Relaxed structures: Co6AsP

Biaxial strain was applied to Co6AsP in the (010) plane. Positive strain is tensile. Indices refer to the conventional cell of the ordered crystal (C2). On the tetragonal axes of the simpler crystal in which P and As aren't told apart, (010) is of the type {001}. The atoms and the rest of the lattice relaxed, so that the only stress is the imposed one.

Co6AsP (C2), -0.5% biaxial strain in the (010) plane, spin-polarized, relaxed in PBEsol:
{"group": "C2", "cell": {"a": 12.383, "b": 4.405, "c": 8.73, "beta": 133.37}, "sites": [["As", "4c", 0.2137, 0.9739, 0.7598], ["Co", "4c", 0.0351, 0.0216, 0.3917], ["Co", "4c", 0.0685, 0.2367, 0.9542], ["Co", "4c", 0.1007, 0.7842, 0.1873], ["Co", "4c", 0.1322, 0.4636, 0.6629], ["Co", "4c", 0.1607, 0.7593, 0.9464], ["Co", "4c", 0.2206, 0.244, 0.4004], ["P", "4c", 0.046, 0.5167, 0.3393]]}

Co6AsP (C2), -1% biaxial strain in the (010) plane, spin-polarized, relaxed in PBEsol:
{"group": "C2", "cell": {"a": 12.321, "b": 4.431, "c": 8.686, "beta": 133.37}, "sites": [["As", "4c", 0.2132, 0.9741, 0.7595], ["Co", "4c", 0.0352, 0.0231, 0.3913], ["Co", "4c", 0.0695, 0.2349, 0.9552], ["Co", "4c", 0.1012, 0.7855, 0.1879], ["Co", "4c", 0.133, 0.4625, 0.6636], ["Co", "4c", 0.1604, 0.7581, 0.9462], ["Co", "4c", 0.2204, 0.2445, 0.3997], ["P", "4c", 0.0459, 0.5171, 0.3391]]}

Co6AsP (C2), -1.5% biaxial strain in the (010) plane, spin-polarized, relaxed in PBEsol:
{"group": "C2", "cell": {"a": 12.259, "b": 4.459, "c": 8.642, "beta": 133.37}, "sites": [["As", "4c", 0.2126, 0.9744, 0.7592], ["Co", "4c", 0.0353, 0.025, 0.391], ["Co", "4c", 0.0704, 0.2329, 0.9562], ["Co", "4c", 0.1018, 0.7868, 0.1886], ["Co", "4c", 0.1338, 0.4614, 0.6644], ["Co", "4c", 0.1598, 0.7569, 0.9458], ["Co", "4c", 0.2202, 0.2451, 0.3989], ["P", "4c", 0.0459, 0.5175, 0.3391]]}

Co6AsP (C2), -1.5% biaxial strain in the (010) plane, other dimensions held, spin-polarized, relaxed in PBEsol:
{"group": "C2", "cell": {"a": 12.259, "b": 4.38, "c": 8.642, "beta": 133.37}, "sites": [["As", "4c", 0.2139, 0.974, 0.7587], ["Co", "4c", 0.0344, 0.0214, 0.391], ["Co", "4c", 0.0695, 0.2364, 0.9552], ["Co", "4c", 0.1008, 0.7842, 0.187], ["Co", "4c", 0.1331, 0.4638, 0.6631], ["Co", "4c", 0.1624, 0.7597, 0.9476], ["Co", "4c", 0.2207, 0.2434, 0.4018], ["P", "4c", 0.0448, 0.517, 0.3376]]}
